ZnInGaHfN4 (Pm)

ZnInGaHfN4 was built from ZnGa2SnN4 (Pmm2; itself made from GaAlP2 by substitution) by replacing 50% of the Ga by In in an ordered pattern, then replacing Sn by Hf.

How was it computed?
We optimised the atoms and lattice with plane-wave r2SCAN in our DFT code, keeping the symmetry. For comparison we relaxed it with the hybrid HSE06 (our DFT code) and PBEsol (our DFT code).

Computing times, on virtual CPUs of a shared AMD EPYC server
Method | k-points | One run
r2SCAN (our DFT code) | 11×6×8 | 3.2 min on 1 CPU
PBEsol (our DFT code) | 11×6×8 | 1.9 min on 1 CPU
r2SCAN+SOC (our DFT code) | 11×6×8 | 3.7 min on 2 CPUs
SCAN+rVV10 (VASP) | 11×6×8 | not given
HSE06 (our DFT code) | 10×6×8 | 1.9 min on 8 CPUs
HISS+SOC (our DFT code) | 10×6×8 | 4.6 min on 16 CPUs
One run is the wall time to compute the 8-atom cell from scratch, at fixed geometry with those k-points, plus any analysis of its bands, orbitals and charges, which differs between methods.

Where are the atoms?
The crystal is monoclinic (Pm). Its primitive cell in JSON:
{"lattice_angstrom": [[3.3917, 0.0, 0.0], [0.0, 6.6971, 0.002], [0.0, 0.0015, 4.7421]], "species": ["N", "N", "N", "N", "Zn", "In", "Ga", "Hf"], "fractional": [[0.5, 0.7433, 0.7204], [0.0, 0.0198, 0.2583], [0.5, 0.2522, 0.7786], [0.0, 0.4845, 0.2514], [0.5, 0.0086, 0.4908], [0.0, 0.7671, 0.9967], [0.0, 0.2385, 0.0033], [0.5, 0.486, 0.5004]]}

What does the calculation predict?
Method | Band gap (eV) | Formation energy (eV/atom) | Volume per atom (Å³) | Bulk modulus (GPa)
r2SCAN | 0.80 | −0.648 | 13.46 | n/a
HSE06 | 1.57 | −0.516 | 13.50 | 154
PBEsol | 0.44 | −0.545 | 13.35 | 151

In r2SCAN the gap is direct; the valence edge is mainly N p. In VASP, PBEsol gives a formation energy of −0.592 eV/atom (while in our DFT code it gives −0.545 eV/atom). The hybrid HISS+SOC in our DFT code disagrees on the band gap, giving 2.33 eV.

What is known of its stability?
At 0 K, r2SCAN finds no imaginary vibration at the zone centre.